Crystal record: ZrWTe8 (P422)

The starting structure is that of TaTe4 (P4/mcc), with Ta replaced by equal parts of Zr and W in one ordered arrangement.

How was it computed?
We optimised the atoms and lattice with plane-wave PBEsol in GPAW, keeping the symmetry. For comparison we relaxed it with the machine-learned potential PET-MAD-S 1.6.

Computing times, on virtual CPUs of a shared server
Method | k-points | One run
PBEsol (GPAW) | 5×5×5 | 2 min on 2 CPUs
SCAN (VASP) | 5×5×5 | not given
PET-MAD-S 1.6 | n/a | under 1 s on 1 CPU
One run is the wall time to compute the 10-atom cell from scratch, at fixed geometry with those k-points, plus any analysis of its bands, orbitals and charges, which differs between methods.

The density of states is a broadened average over interpolated bands, and can be 20% or more from the value at the Fermi level itself.

Where are the atoms?
data_ZrWTe8
_symmetry_space_group_name_H-M 'P422'
_symmetry_Int_Tables_number 89
_cell_length_a 6.462
_cell_length_b 6.462
_cell_length_c 6.862
_cell_angle_alpha 90
_cell_angle_beta 90
_cell_angle_gamma 90
loop_
_atom_site_label
_atom_site_fract_x
_atom_site_fract_y
_atom_site_fract_z
Zr1 0 0 0
Te1 0.1457 0.3268 0.2641
W1 0 0 0.5

What does the calculation predict?
Method | Formation energy (eV/atom) | Volume per atom (Å³) | Bulk modulus (GPa) | Density of states at E_F (states/eV per atom)
PBEsol | −0.303 | 28.65 | n/a | 0.28
PET-MAD-S 1.6 | −0.319 | 30.78 | 29 | n/a

It has no band gap in PBEsol, and the states at the Fermi level are mainly Te p and W d.

What is known of its stability?
At 0 K, PET-MAD-S 1.6 finds no imaginary vibration in a supercell of 80 atoms.